Relaxed structures: BaPtSb

In BaPtSb, a fraction x of the Ba atoms was replaced by Sr. Every composition used one cell of 9 atoms with 3 of these sites, and the atoms and the lattice relaxed.

BaPtSb (P-6m2), relaxed in PBE (CP2K):
{"group": "P-6m2", "cell": {"a": 4.643, "c": 4.98}, "sites": [["Ba", "1a", 0, 0, 0], ["Pt", "1d", "1/3", "2/3", 0.5], ["Sb", "1f", "2/3", "1/3", 0.5]]}

Ba2SrPt3Sb3 (R32), relaxed in r2SCAN (our DFT code):
{"group": "R32", "cell": {"a": 7.88, "c": 14.556}, "sites": [["Ba", "6c", 0, 0, 0.3344], ["Pt", "9e", 0, 0.3318, 0.5], ["Sb", "9e", 0, 0.6636, 0.5], ["Sr", "3a", 0, 0, 0]]}

Ba2SrPt3Sb3 (R32), relaxed in PBE (CP2K):
{"group": "R32", "cell": {"a": 8.018, "c": 14.591}, "sites": [["Ba", "6c", 0, 0, 0.3343], ["Pt", "9e", 0, 0.3322, 0.5], ["Sb", "9e", 0, 0.6639, 0.5], ["Sr", "3a", 0, 0, 0]]}

BaSr2Pt3Sb3 (R32), relaxed in r2SCAN (our DFT code):
{"group": "R32", "cell": {"a": 7.86, "c": 14.146}, "sites": [["Ba", "3b", 0, 0, 0.5], ["Pt", "9d", 0, 0.3351, 0], ["Sb", "9d", 0, 0.6701, 0], ["Sr", "6c", 0, 0, 0.1679]]}

SrPtSb (P-6m2), relaxed in PBEsol (our DFT code):
{"group": "P-6m2", "cell": {"a": 4.511, "c": 4.446}, "sites": [["Pt", "1d", "1/3", "2/3", 0.5], ["Sb", "1f", "2/3", "1/3", 0.5], ["Sr", "1a", 0, 0, 0]]}
